Computed properties of Fe6PtAu (P4/mmm)

The starting structure is that of Fe3Pt (P4/mmm), with half of the Pt replaced by Au in one ordered arrangement.

Method
PBEsol: plane-wave DFT, gave the structure
MACE-MPA-0: machine-learned potential, relaxed for itself
r2SCAN: meta-GGA DFT, at the PBEsol geometry

Computing times, on virtual CPUs of a shared Intel Xeon (Granite Rapids) server
Method | k-points | One run
PBEsol | 10×10×5 | 2.4 min on 2 CPUs
r2SCAN | 10×10×5 | 2.5 min on 2 CPUs
MACE-MPA-0 | n/a | under 1 s on 1 CPU
One run is the wall time to compute the 8-atom cell from scratch, at fixed geometry with those k-points, plus any analysis of its bands, orbitals and charges, which differs between methods.

Bulk Fe6PtAu was computed with parallel spins. At its relaxed geometry under PBEsol, the lower of two antiparallel starts ends about 35 meV per magnetic atom higher, and no other order was tried. The k-mesh alone can make changes of about 3% in the density of states, so its trend here is hardly resolved.

Properties
Formation energy (eV/atom): PBEsol gives 0.055, MACE-MPA-0 gives 0.033
Spin moment per atom (μB): PBEsol gives 2.02, r2SCAN gives 2.19
Volume per atom (Å³): PBEsol gives 12.61, MACE-MPA-0 gives 13.30
Bulk modulus (GPa): PBEsol gives 193, MACE-MPA-0 gives 160

It has no band gap in PBEsol, and the states at the Fermi level are mainly Fe d.

Stability
At 0 K, PBEsol finds no imaginary vibration at the zone centre. In PBEsol it is unstable against its elements.

Structure
data_Fe6PtAu
_symmetry_space_group_name_H-M 'P4/mmm'
_symmetry_Int_Tables_number 123
_cell_length_a 3.698
_cell_length_b 3.698
_cell_length_c 7.376
_cell_angle_alpha 90
_cell_angle_beta 90
_cell_angle_gamma 90
loop_
_atom_site_label
_atom_site_fract_x
_atom_site_fract_y
_atom_site_fract_z
Fe1 0 0.5 0.2466
Fe2 0 0 0
Fe3 0 0 0.5
Pt1 0.5 0.5 0
Au1 0.5 0.5 0.5